SnPbSi2O8 (Pmmm)

SnPbSi2O8 was derived from SnGeSi2O8 (Pmmm; itself made from SiO2 by substitution) by replacing Ge by Pb.

Quantum ESPRESSO relaxed the cell in PBEsol, with GBRV 1.5 ultrasoft PBEsol pseudopotentials, cutoffs of 60 Ry for the orbitals and 480 Ry for the density, and Gaussian smearing of 0.02 eV. That geometry also served for the hybrid HSE06@PBE (GPAW). A copy was also relaxed with the machine-learned potential MACE-MPA-0.

Computing times, on virtual CPUs of a shared server
Method | k-points | One run
PBEsol (Quantum ESPRESSO) | 9×4×4 | 2 min on 6 CPUs
r2SCAN+rVV10 (VASP) | 9×4×4 | not given
HSE06@PBE (GPAW) | 5×3×3 | not given
MACE-MPA-0 | n/a | under 1 s on 1 CPU
One run is the wall time to compute the 12-atom cell from scratch, at fixed geometry with those k-points, plus any analysis of its bands, orbitals and charges, which differs between methods.

A machine-learned potential finds that this structure, once disturbed, distorts and gains at least 77 meV per atom. Spin-orbit coupling is left out of the properties listed below, though the crystal holds Pb.

data_SnPbSi2O8
_symmetry_space_group_name_H-M 'Pmmm'
_symmetry_Int_Tables_number 47
_cell_length_a 2.988
_cell_length_b 6.367
_cell_length_c 6.529
_cell_angle_alpha 90
_cell_angle_beta 90
_cell_angle_gamma 90
loop_
_atom_site_label
_atom_site_fract_x
_atom_site_fract_y
_atom_site_fract_z
O1 0 0.2811 0
O2 0.5 0.5 0.3226
O3 0 0.2294 0.5
O4 0.5 0 0.1705
Si1 0 0 0
Si2 0 0.5 0.5
Pb1 0.5 0 0.5
Sn1 0.5 0.5 0

At 0 K, MACE-MPA-0 finds no imaginary vibration in a supercell of 24 atoms.

Property | PBEsol | HSE06@PBE | MACE-MPA-0
Band gap (eV) | 0.84 | 2.64 | n/a
Formation energy (eV/atom) | −1.890 | n/a | −1.927
Volume per atom (Å³) | 10.35 | n/a | 10.70
Bulk modulus (GPa) | n/a | n/a | 211

In PBEsol the gap is direct; the valence edge is mainly O p; the conduction edge is mainly Pb s and O s.